NiAl5 (C2/m)

The starting structure is that of Al (Fm-3m), with 1/6 of the Al replaced by Ni in one ordered arrangement.

PBE: plane-wave DFT (GPAW), gave the structure
r2SCAN: meta-GGA DFT (VASP), relaxed for itself

Computing times, on virtual CPUs of a shared server
Method | k-points | One run
PBE (GPAW) | 13×9×13 | 4.5 min on 8 CPUs
r2SCAN (VASP) | 13×9×13 | not given
One run is the wall time to compute the 6-atom cell from scratch, at fixed geometry with those k-points, plus any analysis of its bands, orbitals and charges, which differs between methods.

The density of states is a broadened average over interpolated bands, and can be 20% or more from the value at the Fermi level itself. The properties listed below are for a state with no moment on Ni.

The crystal is monoclinic (C2/m). Its primitive cell in fractional coordinates:
a, b, c = 2.85, 4.735, 7.206 Å; α, β, γ = 108.89°, 101.41°, 90°
Al 0.6562 0.0022 0.3123
Al 0.3438 0.9978 0.6877
Al 0.5 0.5 0
Al 0.1662 0.5037 0.3323
Al 0.8338 0.4963 0.6677
Ni 0 0 0

Property | Method and value
Formation energy (eV/atom) | PBE gives −0.152
Volume per atom (Å³) | PBE gives 15.00, r2SCAN gives 14.50
Density of states at E_F (states/eV per atom) | PBE gives 0.38, r2SCAN gives 0.36

It has no band gap in PBE, and the states at the Fermi level are mainly Ni d and Al p. The machine-learned potential SevenNet-l3i5 has no result, as it relaxes the parent to another structure.